Relaxed structures: HfPdSi

In HfPdSi, one Hf atom in 16 was replaced by Zr or Ta. All runs used one cell of 48 atoms, in which the atoms and the lattice relaxed.

HfPdSi (Pnma), relaxed in r2SCAN+D3(BJ):
{"group": "Pnma", "cell": {"a": 6.542, "b": 3.846, "c": 7.533}, "sites": [["Hf", "4c", 0.0274, 0.25, 0.1789], ["Pd", "4c", 0.1425, 0.25, 0.562], ["Si", "4c", 0.2409, 0.75, 0.3757]]}

Zr substituting for Hf in HfPdSi (Pnma), 1 in 16, relaxed in r2SCAN:
48
Lattice="-6.5815 0 -7.5683 6.5801 0 -7.5671 6.5808 -7.7337 0.0006" pbc="T T T"
Si 1.702 -2.898 -14.196
Hf -0.18 -0.968 -13.778
Hf 3.11 -4.833 -12.707
Si 4.993 -6.767 -12.287
Pd 7.513 -6.767 -11.821
Pd 0.936 -2.901 -11.822
Pd 5.64 -4.831 -10.882
Pd -0.941 -0.969 -10.883
Si 1.587 -4.834 -10.412
Si 8.157 -4.83 -10.413
Si 1.576 -0.971 -10.414
Hf 3.468 -6.767 -9.995
Zr 10.048 -6.767 -9.993
Hf 3.468 -2.896 -9.995
Hf 6.756 -6.767 -8.924
Hf 0.178 -2.902 -8.923
Hf 6.759 -2.899 -8.922
Si 4.875 -4.832 -8.507
Si -1.706 -0.968 -8.508
Si 4.879 -0.969 -8.503
Pd 2.353 -4.834 -8.037
Pd 8.93 -4.826 -8.03
Pd -4.227 -0.966 -8.038
Pd 2.349 -0.974 -8.031
Pd 4.227 -6.767 -7.101
Pd 10.81 -6.767 -7.091
Pd -2.353 -2.899 -7.097
Pd 4.227 -2.901 -7.097
Si 1.704 -6.767 -6.628
Si 8.287 -6.767 -6.634
Si 1.703 -2.902 -6.628
Hf -0.179 -4.833 -6.21
Hf 6.402 -4.834 -6.213
Hf -0.179 -0.966 -6.214
Hf 3.111 -4.833 -5.143
Hf -3.47 -0.968 -5.143
Hf 3.111 -0.968 -5.139
Si 4.999 -6.767 -4.728
Si -1.587 -2.899 -4.723
Si 4.994 -2.901 -4.722
Pd 7.52 -6.767 -4.256
Pd 0.937 -2.899 -4.254
Pd 5.651 -4.83 -3.316
Pd -0.93 -0.97 -3.317
Si 1.588 -0.966 -2.845
Hf 3.469 -2.904 -2.427
Hf 6.763 -6.767 -1.355
Si 4.879 -4.831 -0.935

Zr substituting for Hf in HfPdSi (Pnma), 1 in 16, relaxed in PBEsol:
48
Lattice="-6.535 0 -7.5311 6.5338 0 -7.5301 6.5344 -7.6954 0.0005" pbc="T T T"
Si 1.695 -2.884 -14.124
Hf -0.18 -0.963 -13.715
Hf 3.087 -4.809 -12.641
Si 4.963 -6.733 -12.23
Pd 7.461 -6.733 -11.76
Pd 0.931 -2.887 -11.76
Pd 5.6 -4.808 -10.832
Pd -0.935 -0.964 -10.833
Si 1.571 -4.81 -10.358
Si 8.097 -4.807 -10.359
Si 1.562 -0.964 -10.359
Hf 3.445 -6.733 -9.95
Zr 9.978 -6.733 -9.948
Hf 3.445 -2.882 -9.95
Hf 6.71 -6.733 -8.876
Hf 0.178 -2.887 -8.875
Hf 6.713 -2.884 -8.875
Si 4.836 -4.809 -8.468
Si -1.698 -0.963 -8.469
Si 4.838 -0.963 -8.465
Pd 2.336 -4.81 -7.994
Pd 8.867 -4.803 -7.988
Pd -4.198 -0.961 -7.994
Pd 2.332 -0.968 -7.988
Pd 4.198 -6.733 -7.069
Pd 10.735 -6.733 -7.06
Pd -2.336 -2.885 -7.066
Pd 4.199 -2.887 -7.066
Si 1.696 -6.733 -6.593
Si 8.233 -6.733 -6.598
Si 1.696 -2.888 -6.593
Hf -0.179 -4.809 -6.185
Hf 6.355 -4.81 -6.186
Hf -0.179 -0.961 -6.187
Hf 3.088 -4.809 -5.113
Hf -3.447 -0.962 -5.113
Hf 3.088 -0.963 -5.11
Si 4.968 -6.733 -4.706
Si -1.571 -2.885 -4.703
Si 4.963 -2.887 -4.702
Pd 7.468 -6.733 -4.231
Pd 0.931 -2.885 -4.23
Pd 5.609 -4.807 -3.304
Pd -0.925 -0.965 -3.304
Si 1.572 -0.962 -2.828
Hf 3.446 -2.89 -2.419
Hf 6.715 -6.733 -1.345
Si 4.839 -4.808 -0.935

Zr substituting for Hf in HfPdSi (Pnma), 1 in 16, relaxed in r2SCAN+D3(BJ):
48
Lattice="-6.5462 0 -7.5363 6.5448 0 -7.5351 6.5455 -7.6953 0.0006" pbc="T T T"
Si 1.694 -2.884 -14.134
Hf -0.18 -0.963 -13.722
Hf 3.092 -4.809 -12.651
Si 4.967 -6.733 -12.237
Pd 7.473 -6.733 -11.771
Pd 0.932 -2.887 -11.771
Pd 5.609 -4.807 -10.837
Pd -0.937 -0.964 -10.837
Si 1.578 -4.81 -10.367
Si 8.113 -4.806 -10.368
Si 1.567 -0.966 -10.368
Hf 3.45 -6.733 -9.955
Zr 9.994 -6.733 -9.953
Hf 3.451 -2.882 -9.955
Hf 6.72 -6.733 -8.884
Hf 0.178 -2.887 -8.883
Hf 6.724 -2.884 -8.882
Si 4.848 -4.808 -8.473
Si -1.697 -0.963 -8.473
Si 4.852 -0.964 -8.469
Pd 2.34 -4.81 -8.002
Pd 8.881 -4.802 -7.996
Pd -4.206 -0.961 -8.003
Pd 2.336 -0.969 -7.997
Pd 4.205 -6.733 -7.071
Pd 10.753 -6.733 -7.062
Pd -2.34 -2.885 -7.068
Pd 4.206 -2.887 -7.067
Si 1.695 -6.733 -6.598
Si 8.243 -6.733 -6.604
Si 1.695 -2.888 -6.599
Hf -0.179 -4.809 -6.186
Hf 6.366 -4.81 -6.189
Hf -0.179 -0.961 -6.189
Hf 3.093 -4.809 -5.119
Hf -3.452 -0.963 -5.119
Hf 3.093 -0.963 -5.115
Si 4.973 -6.733 -4.709
Si -1.578 -2.885 -4.704
Si 4.968 -2.887 -4.704
Pd 7.481 -6.733 -4.237
Pd 0.933 -2.885 -4.236
Pd 5.619 -4.806 -3.303
Pd -0.926 -0.965 -3.303
Si 1.578 -0.962 -2.831
Hf 3.451 -2.89 -2.419
Hf 6.727 -6.733 -1.347
Si 4.852 -4.807 -0.933

Zr substituting for Hf in HfPdSi (Pnma), 1 in 16, relaxed in HISS:
48
Lattice="-6.5745 0 -7.5381 6.5736 0 -7.5373 6.574 -7.7299 0.0004" pbc="T T T"
Si 1.693 -2.897 -14.142
Hf -0.177 -0.967 -13.716
Hf 3.11 -4.83 -12.665
Si 4.981 -6.764 -12.235
Pd 7.507 -6.764 -11.772
Pd 0.936 -2.899 -11.772
Pd 5.635 -4.829 -10.841
Pd -0.939 -0.968 -10.842
Si 1.593 -4.831 -10.374
Si 8.16 -4.83 -10.374
Si 1.586 -0.968 -10.374
Hf 3.462 -6.764 -9.947
Zr 10.035 -6.764 -9.946
Hf 3.463 -2.895 -9.947
Hf 6.747 -6.764 -8.897
Hf 0.176 -2.9 -8.896
Hf 6.75 -2.897 -8.895
Si 4.878 -4.83 -8.471
Si -1.696 -0.967 -8.471
Si 4.88 -0.967 -8.469
Pd 2.351 -4.832 -8.003
Pd 8.921 -4.826 -7.997
Pd -4.224 -0.966 -8.003
Pd 2.347 -0.972 -7.998
Pd 4.223 -6.764 -7.074
Pd 10.799 -6.764 -7.066
Pd -2.35 -2.898 -7.072
Pd 4.224 -2.899 -7.071
Si 1.694 -6.764 -6.605
Si 8.27 -6.764 -6.61
Si 1.694 -2.9 -6.604
Hf -0.177 -4.831 -6.178
Hf 6.398 -4.832 -6.18
Hf -0.176 -0.966 -6.18
Hf 3.111 -4.83 -5.13
Hf -3.464 -0.967 -5.131
Hf 3.11 -0.967 -5.127
Si 4.985 -6.764 -4.705
Si -1.593 -2.898 -4.702
Si 4.981 -2.899 -4.701
Pd 7.512 -6.764 -4.237
Pd 0.937 -2.898 -4.234
Pd 5.643 -4.829 -3.306
Pd -0.931 -0.968 -3.306
Si 1.593 -0.966 -2.836
Hf 3.463 -2.902 -2.409
Hf 6.752 -6.764 -1.359
Si 4.88 -4.83 -0.931

Zr substituting for Hf in HfPdSi (Pnma), 1 in 16, relaxed in HSE06:
48
Lattice="-6.5867 0 -7.5559 6.5861 0 -7.5553 6.5864 -7.7486 0.0003" pbc="T T T"
Si 1.7 -2.904 -14.177
Hf -0.178 -0.969 -13.75
Hf 3.116 -4.842 -12.693
Si 4.993 -6.78 -12.264
Pd 7.521 -6.78 -11.801
Pd 0.938 -2.906 -11.8
Pd 5.647 -4.841 -10.867
Pd -0.94 -0.97 -10.867
Si 1.593 -4.843 -10.399
Si 8.173 -4.842 -10.399
Si 1.586 -0.969 -10.399
Hf 3.469 -6.78 -9.972
Zr 10.054 -6.78 -9.971
Hf 3.47 -2.902 -9.972
Hf 6.76 -6.78 -8.917
Hf 0.176 -2.907 -8.916
Hf 6.763 -2.904 -8.915
Si 4.885 -4.842 -8.49
Si -1.702 -0.97 -8.491
Si 4.886 -0.969 -8.489
Pd 2.355 -4.843 -8.022
Pd 8.938 -4.837 -8.016
Pd -4.231 -0.968 -8.022
Pd 2.352 -0.974 -8.017
Pd 4.231 -6.78 -7.09
Pd 10.819 -6.78 -7.082
Pd -2.355 -2.905 -7.088
Pd 4.232 -2.906 -7.088
Si 1.7 -6.78 -6.621
Si 8.289 -6.78 -6.626
Si 1.7 -2.907 -6.621
Hf -0.177 -4.842 -6.195
Hf 6.41 -4.844 -6.196
Hf -0.177 -0.968 -6.196
Hf 3.116 -4.842 -5.141
Hf -3.47 -0.969 -5.141
Hf 3.116 -0.969 -5.138
Si 4.997 -6.78 -4.714
Si -1.593 -2.905 -4.712
Si 4.994 -2.906 -4.712
Pd 7.526 -6.78 -4.247
Pd 0.938 -2.906 -4.245
Pd 5.654 -4.84 -3.314
Pd -0.932 -0.971 -3.314
Si 1.594 -0.969 -2.843
Hf 3.47 -2.909 -2.416
Hf 6.765 -6.78 -1.361
Si 4.886 -4.843 -0.934

Ta substituting for Hf in HfPdSi (Pnma), 1 in 16, relaxed in r2SCAN:
48
Lattice="-6.5481 0 -7.5444 6.5611 0 -7.5555 6.5546 -7.7335 -0.0056" pbc="T T T"
Si 1.712 -2.901 -14.169
Hf -0.176 -0.965 -13.764
Hf 3.109 -4.832 -12.676
Si 4.982 -6.767 -12.269
Pd 7.503 -6.767 -11.817
Pd 0.95 -2.885 -11.787
Pd 5.643 -4.841 -10.857
Pd -0.912 -0.959 -10.851
Si 8.17 -4.866 -10.383
Si 1.594 -4.833 -10.387
Si 1.615 -0.934 -10.377
Hf 3.471 -6.767 -9.967
Ta 10.014 -6.767 -10.003
Hf 3.471 -2.904 -9.974
Hf 6.766 -6.767 -8.907
Hf 0.185 -2.897 -8.908
Hf 6.739 -2.903 -8.914
Si 4.867 -4.84 -8.486
Si -1.687 -0.96 -8.481
Si 4.836 -0.944 -8.525
Pd 2.349 -4.833 -8.018
Pd 8.899 -4.843 -8.023
Pd -4.206 -0.967 -8.012
Pd 2.345 -0.957 -8.017
Pd 4.221 -6.767 -7.052
Pd 10.755 -6.767 -7.1
Pd -2.328 -2.91 -7.087
Pd 4.227 -2.89 -7.093
Si 1.697 -6.767 -6.629
Si 8.249 -6.767 -6.602
Si 1.705 -2.899 -6.619
Hf -0.183 -4.835 -6.214
Hf 6.377 -4.836 -6.193
Hf -0.177 -0.964 -6.187
Hf 3.101 -4.83 -5.125
Hf -3.454 -0.97 -5.119
Hf 3.103 -0.968 -5.126
Si 4.964 -6.767 -4.654
Si -1.579 -2.91 -4.713
Si 4.976 -2.89 -4.719
Pd 7.492 -6.767 -4.241
Pd 0.943 -2.915 -4.237
Pd 5.622 -4.821 -3.322
Pd -0.932 -0.979 -3.316
Si 1.587 -0.968 -2.837
Hf 3.465 -2.896 -2.424
Hf 6.72 -6.767 -1.376
Si 4.829 -4.856 -0.976

Ta substituting for Hf in HfPdSi (Pnma), 1 in 16, relaxed in PBEsol:
48
Lattice="-6.5044 0 -7.5088 6.5164 0 -7.5191 6.5104 -7.6954 -0.0051" pbc="T T T"
Si 1.704 -2.887 -14.098
Hf -0.176 -0.961 -13.701
Hf 3.086 -4.809 -12.612
Si 4.952 -6.733 -12.212
Pd 7.454 -6.733 -11.755
Pd 0.943 -2.873 -11.727
Pd 5.602 -4.817 -10.809
Pd -0.908 -0.955 -10.804
Si 1.578 -4.809 -10.335
Si 8.109 -4.84 -10.33
Si 1.598 -0.932 -10.325
Ta 9.949 -6.733 -9.957
Hf 3.448 -6.733 -9.924
Hf 3.449 -2.891 -9.93
Hf 6.718 -6.733 -8.859
Hf 0.185 -2.884 -8.862
Hf 6.695 -2.888 -8.867
Si 4.801 -0.941 -8.485
Si 4.829 -4.816 -8.449
Si -1.681 -0.955 -8.444
Pd 2.332 -4.809 -7.975
Pd 8.839 -4.82 -7.981
Pd -4.179 -0.963 -7.97
Pd 2.328 -0.951 -7.976
Pd 10.685 -6.733 -7.068
Pd -2.313 -2.895 -7.057
Pd 4.197 -2.877 -7.062
Pd 4.193 -6.733 -7.025
Si 1.691 -6.733 -6.593
Si 8.197 -6.733 -6.568
Si 1.698 -2.884 -6.584
Hf -0.182 -4.811 -6.187
Hf 6.333 -4.811 -6.167
Hf -0.178 -0.96 -6.162
Hf 3.078 -4.806 -5.096
Hf -3.432 -0.966 -5.091
Hf 3.08 -0.963 -5.098
Si -1.564 -2.896 -4.694
Si 4.947 -2.876 -4.699
Si 4.934 -6.733 -4.641
Pd 7.441 -6.733 -4.218
Pd 0.937 -2.899 -4.213
Pd 5.583 -4.8 -3.308
Pd -0.928 -0.972 -3.303
Si 1.572 -0.962 -2.821
Hf 3.443 -2.881 -2.416
Hf 6.678 -6.733 -1.364
Si 4.795 -4.831 -0.971

Ta substituting for Hf in HfPdSi (Pnma), 1 in 16, relaxed in r2SCAN+D3(BJ):
48
Lattice="-6.5137 0 -7.5132 6.5259 0 -7.5237 6.5198 -7.6947 -0.0052" pbc="T T T"
Si 1.702 -2.887 -14.108
Hf -0.176 -0.96 -13.708
Hf 3.091 -4.808 -12.621
Si 4.956 -6.733 -12.219
Pd 7.464 -6.733 -11.766
Pd 0.945 -2.871 -11.738
Pd 5.611 -4.817 -10.812
Pd -0.909 -0.954 -10.807
Si 1.584 -4.808 -10.342
Si 8.124 -4.841 -10.337
Si 1.605 -0.93 -10.332
Ta 9.962 -6.733 -9.963
Hf 3.453 -6.733 -9.927
Hf 3.453 -2.89 -9.934
Hf 6.729 -6.733 -8.866
Hf 0.184 -2.883 -8.869
Hf 6.704 -2.888 -8.874
Si 4.84 -4.816 -8.452
Si 4.81 -0.94 -8.49
Si -1.68 -0.955 -8.447
Pd 2.335 -4.809 -7.984
Pd 8.851 -4.819 -7.988
Pd -4.185 -0.962 -7.978
Pd 2.331 -0.952 -7.983
Pd 10.7 -6.733 -7.069
Pd -2.316 -2.895 -7.058
Pd 4.204 -2.876 -7.063
Pd 4.2 -6.733 -7.024
Si 1.689 -6.733 -6.599
Si 8.205 -6.733 -6.573
Si 1.696 -2.884 -6.59
Hf -0.182 -4.811 -6.19
Hf 6.343 -4.811 -6.169
Hf -0.177 -0.96 -6.164
Hf 3.084 -4.806 -5.101
Hf -3.436 -0.965 -5.096
Hf 3.085 -0.963 -5.102
Si -1.569 -2.896 -4.695
Si 4.951 -2.875 -4.7
Si 4.939 -6.733 -4.639
Pd 7.453 -6.733 -4.222
Pd 0.939 -2.9 -4.219
Pd 5.591 -4.797 -3.308
Pd -0.929 -0.974 -3.303
Si 1.578 -0.963 -2.824
Hf 3.447 -2.881 -2.416
Hf 6.686 -6.733 -1.367
Si 4.804 -4.831 -0.972

Ta substituting for Hf in HfPdSi (Pnma), 1 in 16, relaxed in HSE06:
48
Lattice="-6.5624 0 -7.5362 6.5778 0 -7.5494 6.5701 -7.7316 -0.0066" pbc="T T T"
Si 1.712 -2.9 -14.158
Hf -0.174 -0.964 -13.751
Hf 3.12 -4.834 -12.666
Si 4.994 -6.765 -12.26
Pd 7.522 -6.765 -11.804
Pd 0.958 -2.882 -11.775
Pd 5.655 -4.841 -10.85
Pd -0.915 -0.958 -10.843
Si 8.194 -4.869 -10.373
Si 1.602 -4.829 -10.376
Si 1.624 -0.93 -10.366
Ta 10.043 -6.765 -9.984
Hf 3.48 -2.899 -9.962
Hf 3.478 -6.765 -9.949
Hf 6.782 -6.765 -8.904
Hf 0.185 -2.894 -8.905
Hf 6.755 -2.905 -8.911
Si 4.884 -4.838 -8.477
Si -1.686 -0.961 -8.47
Si 4.848 -0.944 -8.521
Pd 2.362 -4.832 -8.005
Pd 8.919 -4.842 -8.012
Pd -4.208 -0.967 -7.999
Pd 2.349 -0.957 -8.005
Pd 10.773 -6.765 -7.107
Pd -2.336 -2.91 -7.081
Pd 4.234 -2.889 -7.088
Pd 4.231 -6.765 -7.044
Si 1.696 -6.765 -6.628
Si 8.265 -6.765 -6.597
Si 1.705 -2.898 -6.616
Hf -0.182 -4.835 -6.209
Hf 6.396 -4.836 -6.183
Hf -0.174 -0.963 -6.176
Hf 3.112 -4.83 -5.124
Hf -3.458 -0.968 -5.118
Hf 3.112 -0.965 -5.123
Si -1.584 -2.912 -4.71
Si 4.987 -2.886 -4.717
Si 4.977 -6.765 -4.641
Pd 7.515 -6.765 -4.231
Pd 0.951 -2.917 -4.232
Pd 5.639 -4.814 -3.327
Pd -0.931 -0.985 -3.32
Si 1.594 -0.969 -2.834
Hf 3.473 -2.9 -2.42
Hf 6.731 -6.765 -1.383
Si 4.841 -4.855 -0.978
